Hf3IrAu2Al3 (P-62m)

The starting structure is a calculated one from the Open Quantum Materials Database.

We optimised the atoms and lattice with plane-wave r2SCAN in VASP, keeping the symmetry. We then ran the hybrid HSE06 (VASP) and LDA+SOC (GPAW) on the result. For comparison we relaxed it with the machine-learned potential PET-OMat-S.

Computing times, on virtual CPUs of a shared Intel Xeon server
Method | k-points | One run
r2SCAN (VASP) | 6×6×8 | not given
r2SCAN (GPAW) | 6×6×8 | 1.9 min on 6 CPUs
LDA+SOC (GPAW) | 6×6×8 | 3.2 min on 2 CPUs
SCAN (VASP) | 6×6×8 | not given
MS0 (VASP) | 6×6×8 | not given
HSE06 (VASP) | 6×6×8 | not given
PET-OMat-S | n/a | under 1 s on 1 CPU
One run is the wall time to compute the 9-atom cell from scratch, at fixed geometry with those k-points, plus any analysis of its bands, orbitals and charges, which differs between methods. HSE06 (VASP) takes its exact exchange from every second k-point along each axis.

HSE06 tends to make a metal's bands too wide and its moments too large, so a GGA is often nearer to measurement. The density of states is a broadened average over interpolated bands, and can be 20% or more from the value at the Fermi level itself.

data_Hf3IrAu2Al3
_symmetry_space_group_name_H-M 'P-62m'
_symmetry_Int_Tables_number 189
_cell_length_a 6.697
_cell_length_b 6.697
_cell_length_c 4.093
_cell_angle_alpha 90
_cell_angle_beta 90
_cell_angle_gamma 120
loop_
_atom_site_label
_atom_site_fract_x
_atom_site_fract_y
_atom_site_fract_z
Al1 0 0.2405 0.5
Hf1 0 0.5902 0
Ir1 0 0 0
Au1 0.3333 0.6667 0.5

At 0 K, PET-OMat-S finds no imaginary vibration in a supercell of 72 atoms.

Property | Method and value
Formation energy (eV/atom) | r2SCAN gives −0.833, PET-OMat-S gives −0.752
Volume per atom (Å³) | r2SCAN gives 17.66, PET-OMat-S gives 18.01
Bulk modulus (GPa) | PET-OMat-S gives 141
Density of states at E_F (states/eV per atom) | r2SCAN gives 0.44, HSE06 gives 0.33, LDA+SOC gives 0.55

It has no band gap in r2SCAN. It has none in HSE06 either.